Pd4Pt2Ge3 (Amm2)

This crystal was modelled from Pt2Ge (P-62m) by replacing 66.7% of the Pt by Pd in an ordered pattern.

We optimised the atoms and lattice with plane-wave r2SCAN in VASP, keeping the symmetry. For comparison we relaxed it with PBE (GPAW) and the machine-learned potential PET-OMat-S.

Computing times, on virtual CPUs of a shared server
Method | k-points | One run
r2SCAN (VASP) | 5×5×8 | not given
r2SCAN (GPAW) | 5×5×8 | 3 min on 8 CPUs
PBE (GPAW) | 5×5×8 | 4.3 min on 2 CPUs
rSCAN (GPAW) | 5×5×8 | 3.2 min on 8 CPUs
PET-OMat-S | n/a | under 1 s on 1 CPU
One run is the wall time to compute the 9-atom cell from scratch, at fixed geometry with those k-points, plus any analysis of its bands, orbitals and charges, which differs between methods.

The density of states is a broadened average over interpolated bands, and can be 20% or more from the value at the Fermi level itself.

Method | Formation energy (eV/atom) | Volume per atom (Å³) | Bulk modulus (GPa) | Density of states within 0.4 eV of E_F (states/eV per atom)
r2SCAN | −0.512 | 15.28 | n/a | 0.22
PBE | −0.497 | 15.61 | n/a | 0.24
PET-OMat-S | −0.505 | 15.67 | 160 | n/a

It has no band gap in r2SCAN.

At 0 K, PET-OMat-S finds no imaginary vibration in a supercell of 72 atoms. Its r2SCAN energy of mixing from Pt2Ge and Pd2Ge in the P-62m structure is −40 meV/atom.

{"space_group": "Amm2 (No. 38)", "abc_angstrom": [3.624, 11.472, 6.613], "angles": [90, 90, 90], "sites": [["Ge", "4d", 0, 0.3341, 0.0009], ["Ge", "2b", 0.5, 0, 0.0047], ["Pd", "4e", 0.5, 0.3068, 0.2947], ["Pd", "2b", 0.5, 0, 0.3996], ["Pd", "2a", 0, 0, 0.7369], ["Pt", "4d", 0, 0.1344, 0.1338]]}